Relaxed structures: Pd9CuIn2

One point defect at a time was put into Pd9CuIn2: Pd vacancy (site 4 of 4); In vacancy; Cu-on-In antisite. The perfect cell has 24 atoms. Its lattice was held, and the atoms relaxed.

Pd9CuIn2 (P4/mmm), relaxed in r2SCAN:
{"group": "P4/mmm", "cell": {"a": 3.976, "c": 11.668}, "sites": [["Cu", "1c", 0.5, 0.5, 0], ["In", "2h", 0.5, 0.5, 0.3277], ["Pd", "1a", 0, 0, 0], ["Pd", "2e", 0, 0.5, 0.5], ["Pd", "2g", 0, 0, 0.3275], ["Pd", "4i", 0, 0.5, 0.1567]]}

Pd9CuIn2 (P4/mmm), relaxed in PBEsol:
{"group": "P4/mmm", "cell": {"a": 3.943, "c": 11.606}, "sites": [["Cu", "1c", 0.5, 0.5, 0], ["In", "2h", 0.5, 0.5, 0.3279], ["Pd", "1a", 0, 0, 0], ["Pd", "2e", 0, 0.5, 0.5], ["Pd", "2g", 0, 0, 0.3276], ["Pd", "4i", 0, 0.5, 0.1565]]}

A neutral Pd vacancy (site 4 of 4) in Pd9CuIn2 (P4/mmm), 24-atom cell, relaxed in r2SCAN:
23
Lattice="-3.9756 3.9756 0 -3.9756 -3.9756 0 3.9756 0 11.668" pbc="T T T"
Cu -1.986 -1.988 0.018
Cu -1.989 1.988 0.018
Pd -3.976 -3.853 0.076
Pd -3.976 -0.122 0.076
Pd -5.963 0 1.834
Pd -1.988 0 1.834
Pd -3.976 1.988 1.799
In -2.021 -1.988 3.773
Pd -3.976 -0.006 3.775
Pd 0 0.006 3.775
In -1.954 1.988 3.773
Pd -3.976 -1.988 5.794
Pd 0 -1.988 5.839
Pd -5.963 0 5.796
Pd -1.988 0 5.796
In -1.992 -1.988 7.848
Pd -3.976 -0.03 7.847
Pd 0 0.03 7.847
In -1.983 1.988 7.848
Pd 0 -1.988 9.812
Pd -1.988 0 9.875
Pd 1.988 0 9.875
Pd 0 1.988 9.924

A neutral Pd vacancy (site 4 of 4) in Pd9CuIn2 (P4/mmm), 24-atom cell, relaxed in PBEsol:
23
Lattice="-3.9428 3.9428 0 -3.9428 -3.9428 0 3.9428 0 11.6062" pbc="T T T"
Cu -1.972 -1.971 0.021
Cu -1.97 1.971 0.021
Pd -3.943 -3.838 0.069
Pd -3.943 -0.104 0.069
Pd -5.914 0 1.82
Pd -1.971 0 1.82
Pd -3.943 1.971 1.791
In -2.017 -1.971 3.749
In -1.926 1.971 3.749
Pd -3.943 0.01 3.765
Pd 0 -0.01 3.765
Pd -3.943 -1.971 5.767
Pd 0 -1.971 5.808
Pd -5.914 0 5.767
Pd -1.971 0 5.767
In -1.976 -1.971 7.804
Pd -3.943 -0.023 7.804
Pd 0 0.023 7.804
In -1.967 1.971 7.804
Pd 0 -1.971 9.773
Pd -1.971 0 9.822
Pd 1.971 0 9.822
Pd 0 1.971 9.863

A neutral In vacancy in Pd9CuIn2 (P4/mmm), 24-atom cell, relaxed in r2SCAN:
{"group": "I4mm", "cell": {"a": 5.622, "c": 23.336}, "sites": [["Cu", "2a", 0, 0, 0.001], ["Cu", "2a", 0, 0, 0.5023], ["In", "2a", 0, 0, 0.3346], ["In", "2a", 0, 0, 0.664], ["In", "2a", 0, 0, 0.833], ["Pd", "4b", 0, 0.5, 0.0017], ["Pd", "4b", 0, 0.5, 0.1635], ["Pd", "4b", 0, 0.5, 0.3351], ["Pd", "8c", 0.2466, 0.2466, 0.0809], ["Pd", "8c", 0.2474, 0.2474, 0.2473], ["Pd", "8c", 0.2497, 0.2497, 0.9218]]}

A neutral In vacancy in Pd9CuIn2 (P4/mmm), 24-atom cell, relaxed in PBEsol:
{"group": "I4mm", "cell": {"a": 5.576, "c": 23.212}, "sites": [["Cu", "2a", 0, 0, 0.0011], ["Cu", "2a", 0, 0, 0.5023], ["In", "2a", 0, 0, 0.3347], ["In", "2a", 0, 0, 0.664], ["In", "2a", 0, 0, 0.8331], ["Pd", "4b", 0, 0.5, 0.0017], ["Pd", "4b", 0, 0.5, 0.1636], ["Pd", "4b", 0, 0.5, 0.3349], ["Pd", "8c", 0.2464, 0.2464, 0.0809], ["Pd", "8c", 0.247, 0.247, 0.2471], ["Pd", "8c", 0.2497, 0.2497, 0.9219]]}

A neutral Cu-on-In antisite in Pd9CuIn2 (P4/mmm), 24-atom cell, relaxed in r2SCAN:
{"group": "I4mm", "cell": {"a": 5.622, "c": 23.336}, "sites": [["Cu", "2a", 0, 0, 0.0007], ["Cu", "2a", 0, 0, 0.1639], ["Cu", "2a", 0, 0, 0.5021], ["In", "2a", 0, 0, 0.3352], ["In", "2a", 0, 0, 0.6639], ["In", "2a", 0, 0, 0.834], ["Pd", "4b", 0, 0.5, 0.0013], ["Pd", "4b", 0, 0.5, 0.1636], ["Pd", "4b", 0, 0.5, 0.3352], ["Pd", "8c", 0.2466, 0.2466, 0.0806], ["Pd", "8c", 0.2471, 0.2471, 0.2476], ["Pd", "8c", 0.2499, 0.2499, 0.9218]]}

A neutral Cu-on-In antisite in Pd9CuIn2 (P4/mmm), 24-atom cell, relaxed in PBEsol:
{"group": "I4mm", "cell": {"a": 5.576, "c": 23.212}, "sites": [["Cu", "2a", 0, 0, 0.0007], ["Cu", "2a", 0, 0, 0.1638], ["Cu", "2a", 0, 0, 0.502], ["In", "2a", 0, 0, 0.3354], ["In", "2a", 0, 0, 0.664], ["In", "2a", 0, 0, 0.834], ["Pd", "4b", 0, 0.5, 0.0013], ["Pd", "4b", 0, 0.5, 0.1636], ["Pd", "4b", 0, 0.5, 0.3351], ["Pd", "8c", 0.2465, 0.2465, 0.0806], ["Pd", "8c", 0.2469, 0.2469, 0.2475], ["Pd", "8c", 0.2498, 0.2498, 0.9219]]}
